Magnetic moments of YCr6Ge5Si (Cmcm)

The starting structure is that of YFe6Ge6 (Cmcm), with Fe replaced by Cr, and the Ge on one of its sites replaced by Si.

Method
VASP relaxed the atoms and the lattice in PBE, with PBE PAW potentials (Si, Cr_pv, Ge_d, Y_sv), a 520 eV cutoff, Gaussian smearing of 0.1 eV and 4×4×5 k-points along the computed cell's own vectors. The spins are collinear and spin–orbit coupling is left out, so no moment has an orbital part. An atom's moment is the part within a sphere round it, so the atoms' moments needn't add up to the cell's.

Computing times, on virtual CPUs of a shared Intel Xeon server
Method | k-points | Work | Runs | Total CPU time
PBE (VASP) | 4×4×5 | 1 cell of 26 atoms, relaxed | 4 | 11 h
A total includes any relaxation, mostly from another method's geometry, and further runs for band edges, spin states, other properties or references, whose cells and meshes can differ.

The PBE formation energy is against the pure elements, each relaxed by the same method, and has no fitted corrections. In a test on known compounds, such values lay typically 0.05 eV per atom from measured enthalpies, and over 0.18 in one case of ten. It doesn't show whether the crystal is stable against other compounds.

Structure
The crystal is orthorhombic, Cmcm (No. 63), with a = 8.276 Å, b = 17.599 Å, c = 5.088 Å. These and the sites are of the conventional cell, and the computed one has 26 atoms.

Element | Site | Position | Spin moment in PBE (μB)
Si | 4c | 0, 0.0410, 1/4 | 0.00
Cr | 8d | 1/4, 1/4, 0 | 0.00
Cr | 8e | 0.2450, 0, 0 | 0.00
Cr | 8g | 0.2480, 0.1234, 1/4 | 0.00
Ge | 4c | 0, 0.5397, 1/4 | 0.00
Ge | 4c | 0, 0.2093, 1/4 | 0.00
Ge | 4c | 0, 0.7046, 1/4 | 0.00
Ge | 8g | 0.1542, 0.3754, 1/4 | 0.00
Y | 4c | 0, 0.1254, 3/4 | 0.00

Results
Property | Method and value
Net spin moment of the 26-atom cell | PBE gives 0.00 μB
Formation energy | PBE gives −0.226 eV/atom
Volume | PBE gives 14.25 Å³ per atom

In PBE the state given has no atom with a moment of 0.1 μB or more, and no gap or one of under 0.1 eV. Its spins started with sizes of 3 μB on Cr. The crystal was first relaxed from a start with parallel spins, and two other patterns of signs were then tried at that geometry. Both ended with much the same moments as the first. An order that wasn't tried may lie lower. The relaxation kept the symmetry of the atoms and their starting spins. Any distortions of under 0.02 Å were then averaged out.